Relaxed structures: Cu

The crystal structure of Cu was changed from bcc to hcp, fcc or I4/mmm. The composition was held, and the atoms and the lattice relaxed within each structure's symmetry.

Cu (Im-3m), unstable to distortion according to a learned potential, relaxed in LDA (GPAW):
{"group": "Im-3m", "cell": {"a": 2.804}, "sites": [["Cu", "2a", 0, 0, 0]]}

Cu (I4/mmm), unstable to distortion according to a learned potential, relaxed in LDA (GPAW):
{"group": "I4/mmm", "cell": {"a": 2.886, "c": 2.649}, "sites": [["Cu", "2a", 0, 0, 0]]}

Cu (I4/mmm), unstable to distortion according to a learned potential, relaxed in PBEsol (SIESTA):
{"group": "I4/mmm", "cell": {"a": 2.869, "c": 2.752}, "sites": [["Cu", "2a", 0, 0, 0]]}
